Crystal record: HfMoWTiO8 (Pmmm)

HfMoWTiO8 was derived from HfW2TiO8 (Pmmm; itself made from TiO2 by substitution) by replacing 50% of the W by Mo in an ordered pattern.

How was it computed?
We optimised the atoms and lattice with plane-wave PBE in GPAW, keeping the symmetry. We then ran AM05+U (VASP; U = 3 eV on Ti d, U = 4.38 eV on Mo d) on the result. For comparison we relaxed it with the machine-learned potential PET-OMat-S.

Computing times, on virtual CPUs of a shared server
Method | k-points | One run
PBE (GPAW) | 11×5×5 | 5.7 min on 8 CPUs
AM05+U (VASP) | 11×5×5 | not given
MS2 (VASP) | 11×5×5 | not given
PET-OMat-S | n/a | under 1 s on 1 CPU
One run is the wall time to compute the 12-atom cell from scratch, at fixed geometry with those k-points, plus any analysis of its bands, orbitals and charges, which differs between methods.

A machine-learned potential finds that this structure, once disturbed, distorts and gains at least 9 meV per atom. The density of states is a broadened average over interpolated bands, and can be 20% or more from the value at the Fermi level itself. PBE often misses the gap of magnetic compounds like this one. The spins were started parallel, and another order may lie lower.

Where are the atoms?
The crystal is orthorhombic (Pmmm). Its primitive cell in POSCAR format:
HfMoWTiO8
1.0
0 -3.0176 0
0 0 6.7572
-6.9146 0 0
O Ti Hf Mo W
8 1 1 1 1
Direct
0.5 0 0.2994
0 0.3069 0.5
0 0.6931 0.5
0.5 0 0.7006
0.5 0.5 0.8013
0 0.7917 0
0 0.2083 0
0.5 0.5 0.1987
0.5 0.5 0.5
0.5 0 0
0 0 0.5
0 0.5 0

What does the calculation predict?
Formation energy (eV/atom): PBE gives −2.421
Spin moment per atom (μB): PBE gives 0.22, AM05+U gives 0.25
Volume per atom (Å³): PBE gives 11.75, PET-OMat-S gives 11.99
Density of states within 0.4 eV of E_F (states/eV per atom): PBE gives 0.48, AM05+U gives 0.30

It has no band gap in PBE, and the states at the Fermi level are mainly W d and Mo d.

What is known of its stability?
At 0 K, PET-OMat-S finds it unstable, with imaginary vibration at the zone centre (down to 413i cm⁻¹).